Relaxed structures: CaZnO2

In CaZnO2, one Zn atom in 8 was replaced by Al, Ga or Sn. All runs used one cell of 32 atoms, in which the atoms and the lattice relaxed.

Al substituting for Zn in CaZnO2 (P-4m2), 1 in 8, relaxed in PBEsol:
{"group": "I-4m2", "cell": {"a": 7.068, "c": 18.145}, "sites": [["Al", "2a", 0, 0, 0], ["Ca", "16j", 0.249, 0.2508, 0.8745], ["O", "8i", 0, 0.2209, 0.0506], ["O", "8i", 0, 0.2498, 0.8023], ["O", "8i", 0, 0.2511, 0.3036], ["O", "8i", 0, 0.254, 0.5507], ["Zn", "2b", 0, 0, 0.5], ["Zn", "2c", 0, 0.5, 0.25], ["Zn", "2d", 0, 0.5, 0.75], ["Zn", "4e", 0, 0, 0.2505], ["Zn", "4f", 0, 0.5, 0.5012]]}

Ga substituting for Zn in CaZnO2 (P-4m2), 1 in 8, relaxed in PBEsol:
{"group": "I-4m2", "cell": {"a": 7.077, "c": 18.204}, "sites": [["Ca", "16j", 0.2483, 0.2498, 0.6263], ["Ga", "2a", 0, 0, 0], ["O", "8i", 0, 0.2341, 0.0517], ["O", "8i", 0, 0.2501, 0.3025], ["O", "8i", 0, 0.2503, 0.8025], ["O", "8i", 0, 0.2523, 0.552], ["Zn", "2b", 0, 0, 0.5], ["Zn", "2c", 0, 0.5, 0.25], ["Zn", "2d", 0, 0.5, 0.75], ["Zn", "4e", 0, 0, 0.2496], ["Zn", "4f", 0, 0.5, 0.5018]]}

Sn substituting for Zn in CaZnO2 (P-4m2), 1 in 8, relaxed in PBEsol:
{"group": "I-4m2", "cell": {"a": 7.682, "c": 14.668}, "sites": [["Ca", "16j", 0.2418, 0.2446, 0.3681], ["O", "8i", 0, 0.2455, 0.2833], ["O", "8i", 0, 0.2469, 0.5485], ["O", "8i", 0, 0.2544, 0.796], ["O", "8i", 0, 0.2691, 0.0552], ["Sn", "2a", 0, 0, 0], ["Zn", "2b", 0, 0, 0.5], ["Zn", "2c", 0, 0.5, 0.25], ["Zn", "2d", 0, 0.5, 0.75], ["Zn", "4e", 0, 0, 0.2401], ["Zn", "4f", 0, 0.5, 0.501]]}
